Relaxed structures: CaMgC2O6

In CaMgC2O6, every Mg atom was replaced by Zn or Cd. Each began in the structure of CaMgC2O6, and the atoms and the lattice relaxed within its symmetry.

CaMgC2O6 (R-3), relaxed in rVV10 (Quantum ESPRESSO):
{"group": "R-3", "cell": {"a": 4.847, "c": 15.947}, "sites": [["C", "6c", 0, 0, 0.243], ["Ca", "3a", 0, 0, 0], ["Mg", "3b", 0, 0, 0.5], ["O", "18f", 0.0335, 0.7503, 0.2441]]}

CaMgC2O6 (R-3), relaxed in r2SCAN+D3(BJ) (our DFT code):
{"group": "R-3", "cell": {"a": 4.799, "c": 15.834}, "sites": [["C", "6c", 0, 0, 0.2428], ["Ca", "3a", 0, 0, 0], ["Mg", "3b", 0, 0, 0.5], ["O", "18f", 0.0346, 0.2831, 0.2438]]}

CaCdC2O6 (R-3), relaxed in r2SCAN (our DFT code):
{"group": "R-3", "cell": {"a": 4.975, "c": 16.616}, "sites": [["C", "6c", 0, 0, 0.2474], ["Ca", "3a", 0, 0, 0], ["Cd", "3b", 0, 0, 0.5], ["O", "18f", 0.0014, 0.2592, 0.2481]]}

CaCdC2O6 (R-3), relaxed in rVV10 (Quantum ESPRESSO):
{"group": "R-3", "cell": {"a": 5.034, "c": 16.561}, "sites": [["C", "6c", 0, 0, 0.248], ["Ca", "3a", 0, 0, 0], ["Cd", "3b", 0, 0, 0.5], ["O", "18f", 0.0023, 0.2595, 0.7514]]}

CaCdC2O6 (R-3), relaxed in r2SCAN+D3(BJ) (our DFT code):
{"group": "R-3", "cell": {"a": 4.967, "c": 16.499}, "sites": [["C", "6c", 0, 0, 0.2475], ["Ca", "3a", 0, 0, 0], ["Cd", "3b", 0, 0, 0.5], ["O", "18f", 0.0013, 0.2594, 0.2482]]}

CaCdC2O6 (R-3), held on the lattice of CaMgC2O6, relaxed in r2SCAN (our DFT code):
{"group": "R-3", "cell": {"a": 4.81, "c": 15.935}, "sites": [["C", "6c", 0, 0, 0.2478], ["Ca", "3a", 0, 0, 0], ["Cd", "3b", 0, 0, 0.5], ["O", "18f", 0.0006, 0.7353, 0.7516]]}
